Relaxed structures: SiC

The crystal structure of SiC was changed from P63mc (form 1) to wurtzite, zinc blende, P63mc (form 2) or rocksalt. The composition was held, and the atoms and the lattice relaxed within each structure's symmetry.

SiC (P63mc), started as P63mc (form 1), relaxed in RPBE (GPAW):
{"group": "P6_3mc", "cell": {"a": 3.115, "c": 15.287}, "sites": [["C", "2a", 0, 0, 0.3744], ["C", "2b", "1/3", "2/3", 0.0415], ["C", "2b", "1/3", "2/3", 0.708], ["Si", "2a", 0, 0, 0.4997], ["Si", "2b", "1/3", "2/3", 0.1665], ["Si", "2b", "1/3", "2/3", 0.833]]}

SiC (F-43m), relaxed in RPBE (GPAW):
{"group": "F-43m", "cell": {"a": 4.409}, "sites": [["C", "4a", 0, 0, 0], ["Si", "4c", 0.25, 0.25, 0.25]]}

SiC (Fm-3m), relaxed in PBEsol (VASP):
{"group": "Fm-3m", "cell": {"a": 4.035}, "sites": [["C", "4b", 0, 0, 0.5], ["Si", "4a", 0, 0, 0]]}

SiC (Fm-3m), relaxed in RPBE (GPAW):
{"group": "Fm-3m", "cell": {"a": 4.086}, "sites": [["C", "4b", 0, 0, 0.5], ["Si", "4a", 0, 0, 0]]}

SiC (Fm-3m), relaxed in r2SCAN (GPAW):
{"group": "Fm-3m", "cell": {"a": 4.04}, "sites": [["C", "4b", 0, 0, 0.5], ["Si", "4a", 0, 0, 0]]}
